Relaxed structures: Al

Films of Al with (001) faces were cut to different thicknesses. Each has the bulk's composition, and bare surfaces. The in-plane lattice was held at the bulk's, and all atoms relaxed.

The (001) surface of Al (Fm-3m), 10.0 Å film, relaxed in PBEsol (ABINIT):
5
Lattice="2.8374 0 0 0 2.8374 0 0 0 21.0322" pbc="T T F"
Al 1.419 1.419 6.481
Al 0 0 8.522
Al 1.419 1.419 10.516
Al 0 0 12.51
Al 1.419 1.419 14.552

The (001) surface of Al (Fm-3m), 14.1 Å film, relaxed in PBEsol (ABINIT):
7
Lattice="2.8374 0 0 0 2.8374 0 0 0 25.0482" pbc="T T F"
Al 1.419 1.419 6.509
Al 0 0 8.538
Al 1.419 1.419 10.546
Al 0 0 12.524
Al 1.419 1.419 14.503
Al 0 0 16.51
Al 1.419 1.419 18.539

The (001) surface of Al (Fm-3m), 18.1 Å film, relaxed in PBEsol (ABINIT):
9
Lattice="2.8374 0 0 0 2.8374 0 0 0 29.0643" pbc="T T F"
Al 1.419 1.419 6.629
Al 0 0 8.632
Al 1.419 1.419 10.601
Al 0 0 12.562
Al 1.419 1.419 14.532
Al 0 0 16.503
Al 1.419 1.419 18.463
Al 0 0 20.433
Al 1.419 1.419 22.436
